HfTiNbPd (P4mm)

The starting structure is a calculated one from the Alexandria database (agm005210152).

Method
The geometry is from r2SCAN (our DFT code, 500 eV cutoff) under symmetry constraints. Values from PBEsol (our DFT code) follow a separate relaxation.

Computing times, on virtual CPUs of a shared AMD EPYC server
Method | k-points | One run
r2SCAN (our DFT code) | 11×11×6 | 51 s on 1 CPU
PBEsol (our DFT code) | 11×11×6 | 29 s on 1 CPU
MS2 (GPAW) | 11×11×6 | not given
HSE06 (our DFT code) | 9×9×5 | 41 s on 4 CPUs
HISS+SOC (our DFT code) | 9×9×5 | 1.9 min on 12 CPUs
RPA@r2SCAN (VASP) | n/a | not given
PBEsol+DMFT (w2dynamics) | 16×16×8 | not given
One run is the wall time to compute the 4-atom cell from scratch, at fixed geometry with those k-points, plus any analysis of its bands, orbitals and charges, which differs between methods. The RPA's time for a cell covers about twenty starts of its program, on the primitive cell and several k-meshes, which count as one run. DMFT's k-points and times are for primitive cells, which can have fewer atoms, and one run covers its bands and all the iterations of its loop.

The plasma energy is the unscreened one, from the bands' slopes on the Fermi surface, which was sampled on a fine grid of its own, and not on the k-mesh. It is not the plasmon's energy, which is shifted by transitions between bands. Among metals that have been measured, Drude fits to optical data mostly come within 10% of such values for simple and noble metals. They are up to about 40% lower for transition metals and their compounds, and lower still for strongly correlated ones. The mean over directions is a root mean square. Spin-orbit coupling can matter with Hf: in tests on metals with 5d elements, it lowered the plasma energy by 5% typically and 17% at most. The resistivity is only the part that phonons cause in a perfect, ordered crystal, by the Boltzmann equation with harmonic phonons and no thermal expansion. In tests, half of 74 compounds measured 1.1 to 2 times r2SCAN's value, or 1.2 to 2.1 times PBEsol's, in part from their defects. A quarter measured more, carbides often several times as much, and a few about a third less than was computed. Spin-orbit coupling is left out, and can matter with Hf: in tests with Ta, W, Re, Ir and Pt, leaving it out put the resistivity 4 to 36% low. The mean over directions is the inverse of the mean conductivity, and is near a polycrystal's value.

Structure
The crystal is tetragonal (P4mm). Its primitive cell in extended XYZ format, in Å:
4
Lattice="3.2689 0 0 0 3.2689 0 0 0 6.6035" pbc="T T T"
Ti 0 0 3.318
Nb 1.634 1.634 1.759
Pd 1.634 1.634 4.923
Hf 0 0 6.592

Properties
Property | Method and value
Formation energy (eV/atom) | r2SCAN gives −0.337, PBEsol gives −0.345
Volume per atom (Å³) | r2SCAN gives 17.64, PBEsol gives 17.18
Resistivity from phonons at 300 K (mean over directions), in μΩ cm | r2SCAN gives 25.7, PBEsol gives 23.6
Drude plasma energy (mean over directions), in eV | r2SCAN gives 5.08, PBEsol gives 4.87

It has no band gap in r2SCAN, and the states at the Fermi level are mainly Nb d and Ti d. It has none in HSE06 or HISS+SOC either. Dynamical mean-field theory (PBEsol+DMFT in w2dynamics; U = 3 eV and J = 0.48 eV on Nb d; U = 5.1 eV and J = 0.7 eV on Pd d; U = 3.7 eV and J = 0.57 eV on Ti d) describes the paramagnet at 600 K. Such results depend on U and J. The paramagnet is a Fermi liquid. It has a mass enhancement of 1.1 and no large unscreened d moment.

Stability
At 0 K, r2SCAN finds no imaginary vibration in a supercell of 128 atoms. The RPA's numerical error is about 5 meV per atom in a crystal with a clear gap and 15 in one without, or at times three times that, so it doesn't resolve smaller differences. In RPA@r2SCAN (VASP), at the r2SCAN geometry, this crystal's formation energy from the elements is −0.328 eV/atom.